SmCoGa (P4/nmm)

This crystal was derived from SmCoSi (P4/nmm) by replacing Si by Ga.

We optimised the atoms and lattice with plane-wave PBEsol in VASP, keeping the symmetry. We then ran PBEsol+SOC (VASP) on the result. For comparison we relaxed it with the machine-learned potential PET-OMat-S.

Computing times, on virtual CPUs of a shared Intel Xeon server
Method | k-points | One run
PBEsol (VASP) | 9×9×5 | 4.4 min on 12 CPUs
PBEsol+SOC (VASP) | 9×9×5 | 15 min on 8 CPUs
PET-OMat-S | n/a | under 1 s on 1 CPU
One run is the wall time to compute the 6-atom cell from scratch, at fixed geometry with those k-points, plus any analysis of its bands, orbitals and charges, which differs between methods.

PBEsol: Without U the 4f levels lie too near the Fermi level. PBEsol+SOC: Without U the 4f levels lie too near the Fermi level; the spins' axis needn't be the easy one; such a functional's orbital moments tend to be too small, by 30 to 50% in metallic Fe and Co and several times over in CoO; the orbital moments and any gap depend on which of an open shell's states the run finds, which needn't be the lowest. The density of states is a broadened average over interpolated bands, and can be 20% or more from the value at the Fermi level itself. Bulk SmCoGa was computed with parallel spins. At its relaxed geometry under PBEsol, one antiparallel start ends about 120 meV per magnetic atom higher, and no other order was tried.

{"space_group": "P4/nmm (No. 129, origin choice 1)", "abc_angstrom": [4.128, 4.128, 6.716], "angles": [90, 90, 90], "sites": [["Ga", "2c", 0, 0.5, 0.1795], ["Co", "2a", 0, 0, 0], ["Sm", "2c", 0.5, 0, 0.3174]]}

At 0 K, PET-OMat-S finds no imaginary vibration in a supercell of 48 atoms.

Property | PBEsol | PBEsol+SOC | PET-OMat-S
Formation energy (eV/atom) | −0.369 | n/a | −0.431
Spin moment per atom (μB) | 1.99 | 1.97 | n/a
Volume per atom (Å³) | 19.07 | n/a | 19.82
Bulk modulus (GPa) | n/a | n/a | 55
Density of states at E_F (states/eV per atom) | 3.98 | 3.43 | n/a

It has no band gap in PBEsol, and the states at the Fermi level are mainly Sm f. OFR2 in the program VASP has no result, as it failed a test of convergence.